Relaxed structures: Mg3Zn3S5Se

One point defect at a time was put into Mg3Zn3S5Se: Zn-on-Mg antisite (site 3 of 3); S vacancy (site 3 of 5); Se-on-S antisite (site 5 of 5). The perfect cell has 36 atoms. Its lattice was held, and the atoms relaxed.

Mg3Zn3S5Se (P3m1), relaxed in r2SCAN (VASP):
{"group": "P3m1", "cell": {"a": 3.935, "c": 19.305}, "sites": [["Mg", "1a", 0, 0, 0.9971], ["Mg", "1b", "1/3", "2/3", 0.1679], ["Mg", "1c", "2/3", "1/3", 0.3388], ["S", "1a", 0, 0, 0.3815], ["S", "1a", 0, 0, 0.87], ["S", "1b", "1/3", "2/3", 0.0412], ["S", "1c", "2/3", "1/3", 0.212], ["S", "1c", "2/3", "1/3", 0.54], ["Se", "1b", "1/3", "2/3", 0.7055], ["Zn", "1a", 0, 0, 0.5026], ["Zn", "1b", "1/3", "2/3", 0.8326], ["Zn", "1c", "2/3", "1/3", 0.6608]]}

A neutral Zn-on-Mg antisite (site 3 of 3) in Mg3Zn3S5Se (P3m1), 36-atom cell, relaxed in r2SCAN (VASP):
{"group": "P31m", "cell": {"a": 6.815, "c": 19.305}, "sites": [["Mg", "2b", "1/3", "2/3", 0.0032], ["Mg", "3c", 0, 0.331, 0.8335], ["Mg", "3c", 0, 0.6664, 0.6618], ["S", "1a", 0, 0, 0.1257], ["S", "1a", 0, 0, 0.6187], ["S", "2b", "1/3", "2/3", 0.1299], ["S", "2b", "1/3", "2/3", 0.6186], ["S", "3c", 0, 0.3239, 0.9607], ["S", "3c", 0, 0.665, 0.789], ["S", "3c", 0, 0.6665, 0.4595], ["Se", "3c", 0, 0.3324, 0.2934], ["Zn", "1a", 0, 0, 0.0031], ["Zn", "1a", 0, 0, 0.4974], ["Zn", "2b", "1/3", "2/3", 0.4973], ["Zn", "3c", 0, 0.3318, 0.166], ["Zn", "3c", 0, 0.6661, 0.3385]]}

A neutral Zn-on-Mg antisite (site 3 of 3) in Mg3Zn3S5Se (P3m1), 36-atom cell, relaxed in PBE (VASP):
{"group": "P31m", "cell": {"a": 6.88, "c": 19.472}, "sites": [["Mg", "2b", "1/3", "2/3", 0.0026], ["Mg", "3c", 0, 0.3311, 0.8333], ["Mg", "3c", 0, 0.6664, 0.6622], ["S", "1a", 0, 0, 0.1251], ["S", "1a", 0, 0, 0.6196], ["S", "2b", "1/3", "2/3", 0.1291], ["S", "2b", "1/3", "2/3", 0.6194], ["S", "3c", 0, 0.3246, 0.9603], ["S", "3c", 0, 0.6651, 0.7892], ["S", "3c", 0, 0.6666, 0.46], ["Se", "3c", 0, 0.3326, 0.2932], ["Zn", "1a", 0, 0, 0.0022], ["Zn", "1a", 0, 0, 0.498], ["Zn", "2b", "1/3", "2/3", 0.498], ["Zn", "3c", 0, 0.3319, 0.1654], ["Zn", "3c", 0, 0.6663, 0.3387]]}

A neutral S vacancy (site 3 of 5) in Mg3Zn3S5Se (P3m1), 36-atom cell, relaxed in r2SCAN (VASP):
{"group": "P31m", "cell": {"a": 6.815, "c": 19.305}, "sites": [["Mg", "1a", 0, 0, 0.6751], ["Mg", "2b", "1/3", "2/3", 0.6617], ["Mg", "3c", 0, 0.3349, 0], ["Mg", "3c", 0, 0.6938, 0.8269], ["S", "1a", 0, 0, 0.4605], ["S", "2b", "1/3", "2/3", 0.4625], ["S", "2b", "1/3", "2/3", 0.7885], ["S", "3c", 0, 0.3261, 0.622], ["S", "3c", 0, 0.3336, 0.1281], ["S", "3c", 0, 0.6697, 0.9547], ["Se", "3c", 0, 0.666, 0.2946], ["Zn", "1a", 0, 0, 0.3393], ["Zn", "2b", "1/3", "2/3", 0.3408], ["Zn", "3c", 0, 0.3302, 0.5003], ["Zn", "3c", 0, 0.6665, 0.1667]]}

A neutral S vacancy (site 3 of 5) in Mg3Zn3S5Se (P3m1), 36-atom cell, relaxed in PBE (VASP):
{"group": "P31m", "cell": {"a": 6.88, "c": 19.472}, "sites": [["Mg", "1a", 0, 0, 0.6753], ["Mg", "2b", "1/3", "2/3", 0.6623], ["Mg", "3c", 0, 0.3349, 0.9994], ["Mg", "3c", 0, 0.6931, 0.8269], ["S", "1a", 0, 0, 0.4611], ["S", "2b", "1/3", "2/3", 0.4629], ["S", "2b", "1/3", "2/3", 0.7889], ["S", "3c", 0, 0.3264, 0.6229], ["S", "3c", 0, 0.3336, 0.1273], ["S", "3c", 0, 0.6699, 0.9545], ["Se", "3c", 0, 0.6661, 0.2943], ["Zn", "1a", 0, 0, 0.3396], ["Zn", "2b", "1/3", "2/3", 0.3408], ["Zn", "3c", 0, 0.3305, 0.5009], ["Zn", "3c", 0, 0.6665, 0.1659]]}

A neutral Se-on-S antisite (site 5 of 5) in Mg3Zn3S5Se (P3m1), 36-atom cell, relaxed in r2SCAN (VASP):
{"group": "P31m", "cell": {"a": 6.815, "c": 19.305}, "sites": [["Mg", "1a", 0, 0, 0.9978], ["Mg", "2b", "1/3", "2/3", 0.0026], ["Mg", "3c", 0, 0.3345, 0.831], ["Mg", "3c", 0, 0.6668, 0.6609], ["S", "1a", 0, 0, 0.6186], ["S", "2b", "1/3", "2/3", 0.1299], ["S", "2b", "1/3", "2/3", 0.6186], ["S", "3c", 0, 0.336, 0.9574], ["S", "3c", 0, 0.6669, 0.4608], ["S", "3c", 0, 0.6675, 0.7873], ["Se", "1a", 0, 0, 0.1297], ["Se", "3c", 0, 0.3344, 0.2959], ["Zn", "1a", 0, 0, 0.4978], ["Zn", "2b", "1/3", "2/3", 0.4977], ["Zn", "3c", 0, 0.3445, 0.1693], ["Zn", "3c", 0, 0.667, 0.3403]]}

A neutral Se-on-S antisite (site 5 of 5) in Mg3Zn3S5Se (P3m1), 36-atom cell, relaxed in PBE (VASP):
{"group": "P31m", "cell": {"a": 6.88, "c": 19.472}, "sites": [["Mg", "1a", 0, 0, 0.9969], ["Mg", "2b", "1/3", "2/3", 0.002], ["Mg", "3c", 0, 0.3346, 0.8308], ["Mg", "3c", 0, 0.6667, 0.6612], ["S", "1a", 0, 0, 0.6194], ["S", "2b", "1/3", "2/3", 0.1292], ["S", "2b", "1/3", "2/3", 0.6194], ["S", "3c", 0, 0.3361, 0.9571], ["S", "3c", 0, 0.667, 0.4613], ["S", "3c", 0, 0.6676, 0.7875], ["Se", "1a", 0, 0, 0.1289], ["Se", "3c", 0, 0.3344, 0.2957], ["Zn", "1a", 0, 0, 0.4986], ["Zn", "2b", "1/3", "2/3", 0.4984], ["Zn", "3c", 0, 0.3446, 0.1687], ["Zn", "3c", 0, 0.667, 0.3405]]}
